Relaxed structures: MnNiZn2Te4

The amount of P in strained MnNiZn2Te4 was varied, by putting it in place of one Te atom (next to 2 Mn and 2 Zn) in cells of 32, 16 and 8 atoms. In each cell the atoms and the lattice normal to the strained plane relaxed.

MnNiZn2Te4 (Pmm2), under +2% of biaxial strain in the (001) plane ({001} on the underlying tetragonal axes), spin-polarized, relaxed in PBE (VASP) (doubtful):
{"group": "Pmm2", "cell": {"a": 4.404, "b": 8.758, "c": 5.951}, "sites": [["Mn", "1c", 0.5, 0, 0.5095], ["Ni", "1d", 0.5, 0.5, 0.4892], ["Te", "1a", 0, 0, 0.2436], ["Te", "1b", 0, 0.5, 0.279], ["Te", "2h", 0.5, 0.264, 0.7391], ["Zn", "2g", 0, 0.26, 0.0002]]}

P substituting for Te (next to 2 Mn and 2 Zn) in MnNiZn2Te4 (Pmm2), under +2% of biaxial strain in the (001) plane ({001} on the underlying tetragonal axes), 6.25% P, spin-polarized, relaxed in PBE (VASP) (doubtful):
{"group": "Fmm2", "cell": {"a": 17.515, "b": 17.615, "c": 11.679}, "sites": [["Mn", "8c", 0, 0.1117, 0.7584], ["Mn", "8c", 0, 0.1264, 0.2461], ["Ni", "16e", 0.249, 0.1247, 0.2537], ["P", "4a", 0, 0, 0.8731], ["Te", "4a", 0, 0, 0.3787], ["Te", "8b", 0.25, 0.25, 0.3622], ["Te", "8c", 0, 0.2462, 0.8757], ["Te", "8d", 0.2469, 0, 0.8622], ["Te", "16e", 0.1298, 0.1244, 0.6342], ["Te", "16e", 0.1309, 0.1222, 0.1276], ["Zn", "8d", 0.1135, 0, 0.9835], ["Zn", "8d", 0.1316, 0, 0.5006], ["Zn", "16e", 0.1284, 0.25, 0.0021]]}

P substituting for Te (next to 2 Mn and 2 Zn) in MnNiZn2Te4 (Pmm2), under +2% of biaxial strain in the (001) plane ({001} on the underlying tetragonal axes), 12.5% P, spin-polarized, relaxed in PBE (VASP) (doubtful):
16
Lattice="-4.4037 0 -5.6736 4.4037 0 -5.6736 0 -8.7575 0" pbc="T T T"
Zn 0 -6.758 -11.187
Zn 0 -1.999 -11.187
P 0 0 -9.914
Te 0 -4.379 -9.795
Mn -1.992 0 -8.627
Mn 1.992 0 -8.627
Te -2.227 -6.501 -7.176
Te 2.227 -6.501 -7.176
Te -2.227 -2.257 -7.176
Te 2.227 -2.257 -7.176
Zn 0 -6.521 -5.697
Zn 0 -2.237 -5.697
Te 0 0 -4.225
Te 0 -4.379 -4.08
Ni -2.215 -4.379 -2.868
Ni 2.215 -4.379 -2.868

P substituting for Te (next to 2 Mn and 2 Zn) in MnNiZn2Te4 (Pmm2), under +2% of biaxial strain in the (001) plane ({001} on the underlying tetragonal axes), 25% P, spin-polarized, relaxed in PBE (VASP):
8
Lattice="-4.4037 0 0 0 0 -5.2852 0 -8.7575 0" pbc="T T T"
Zn 0 -6.79 -5.142
Zn 0 -1.968 -5.142
Te 0 -4.379 -3.809
P 0 0 -3.812
Mn -2.202 0 -2.995
Ni -2.202 -4.379 -2.619
Te -2.202 -6.586 -1.453
Te -2.202 -2.172 -1.453
